Relaxed structures: Li4ZrS3O

A uniaxial stress strained Li4ZrS3O along [100]. Positive strain is tensile. Indices refer to the conventional cell of the ordered crystal (Cmc21). The atoms and the rest of the lattice relaxed, so that the only stress is the imposed one.

Li4ZrS3O (Cmc21), -1.6% uniaxial strain along [100], relaxed in PBE (VASP):
{"group": "Cmc2_1", "cell": {"a": 9.619, "b": 8.837, "c": 7.452}, "sites": [["Li", "8b", 0.1358, 0.2593, 0.7198], ["Li", "8b", 0.1395, 0.0252, 0.5007], ["O", "4a", 0, 0.2021, 0.5079], ["S", "4a", 0, 0.196, 0.0004], ["S", "8b", 0.2099, 0.4766, 0.2567], ["Zr", "4a", 0, 0.3257, 0.2874]]}

Li4ZrS3O (Cmc21), -0.8% uniaxial strain along [100], relaxed in PBE (VASP):
{"group": "Cmc2_1", "cell": {"a": 9.697, "b": 8.824, "c": 7.432}, "sites": [["Li", "8b", 0.1355, 0.2598, 0.7204], ["Li", "8b", 0.1396, 0.0252, 0.5004], ["O", "4a", 0, 0.2022, 0.5079], ["S", "4a", 0, 0.1953, 0], ["S", "8b", 0.2095, 0.4756, 0.2566], ["Zr", "4a", 0, 0.3262, 0.2873]]}

Li4ZrS3O (Cmc21), +0.8% uniaxial strain along [100], relaxed in PBE (VASP):
{"group": "Cmc2_1", "cell": {"a": 9.854, "b": 8.802, "c": 7.39}, "sites": [["Li", "8b", 0.1349, 0.261, 0.7218], ["Li", "8b", 0.1397, 0.0255, 0.4997], ["O", "4a", 0, 0.2024, 0.5078], ["S", "4a", 0, 0.1938, 0.9994], ["S", "8b", 0.2087, 0.4735, 0.2565], ["Zr", "4a", 0, 0.327, 0.2869]]}

Li4ZrS3O (Cmc21), +1.6% uniaxial strain along [100], relaxed in PBE (VASP):
{"group": "Cmc2_1", "cell": {"a": 9.932, "b": 8.79, "c": 7.371}, "sites": [["Li", "8b", 0.1347, 0.2617, 0.7224], ["Li", "8b", 0.1398, 0.0256, 0.4995], ["O", "4a", 0, 0.2025, 0.5077], ["S", "4a", 0, 0.1931, 0.9989], ["S", "8b", 0.2083, 0.4723, 0.2565], ["Zr", "4a", 0, 0.3274, 0.2867]]}

Li4ZrS3O (Cmc21), +1.6% uniaxial strain along [100], other dimensions held, relaxed in PBE (VASP):
{"group": "Cmc2_1", "cell": {"a": 9.932, "b": 8.813, "c": 7.411}, "sites": [["Li", "8b", 0.1347, 0.2618, 0.7223], ["Li", "8b", 0.1402, 0.0254, 0.4996], ["O", "4a", 0, 0.2027, 0.5069], ["S", "4a", 0, 0.1931, 0.9995], ["S", "8b", 0.2082, 0.472, 0.2567], ["Zr", "4a", 0, 0.3267, 0.2865]]}
